Trigonal TaWMo2S8 from first principles

TaWMo2S8 was derived from NbWMo2S8 (P3m1; itself made from MoS2 by substitution) by replacing Nb by Ta.

How was it computed?
VASP relaxed the cell in PBE+D3(BJ), with PBE PAW potentials (S, Mo_sv, Ta_pv, W_sv), a 500 eV cutoff, Gaussian smearing of 0.1 eV.

Computing times, on virtual CPUs of a shared server
Method | k-points | One run
PBE+D3(BJ) (VASP) | 11×11×1 | 6.3 min on 2 CPUs
r2SCAN+rVV10 (VASP) | 11×11×1 | 23 min on 6 CPUs
One run is the wall time to compute the 12-atom cell from scratch, at fixed geometry with those k-points, plus any analysis of its bands, orbitals and charges, which differs between methods.

The density of states is a broadened average over interpolated bands, and can be 20% or more from the value at the Fermi level itself. The orbitals' densities at the program's own Fermi level add up to more than the PBE+D3(BJ) density of states. Two such values in three are over 10% too low, and some by half. The formation energy's elemental references include the S8 molecule.

Where are the atoms?
The crystal is trigonal (P3m1). Its primitive cell in POSCAR format:
TaWMo2S8
1.0
2.7622 0 -1.5948
-2.7622 0 -1.5948
0 24.0745 0
S Ta Mo W
8 1 2 1
Direct
0.3333 0.6667 0.6905
0.6667 0.3333 0.8109
0.3333 0.6667 0.5608
0.6667 0.3333 0.9398
0.3333 0.6667 0.1888
0.6667 0.3333 0.308
0.3333 0.6667 0.06
0.6667 0.3333 0.4413
0.3333 0.6667 0.3746
0.3333 0.6667 0.8753
0.6667 0.3333 0.1244
0.6667 0.3333 0.6257

What does the calculation predict?
Property | PBE+D3(BJ)
Formation energy (eV/atom) | −1.020
Volume per atom (Å³) | 17.68
Density of states within 0.4 eV of E_F (states/eV per atom) | 0.17

It has no band gap in PBE+D3(BJ), and the states at the Fermi level are mainly Ta d and S p.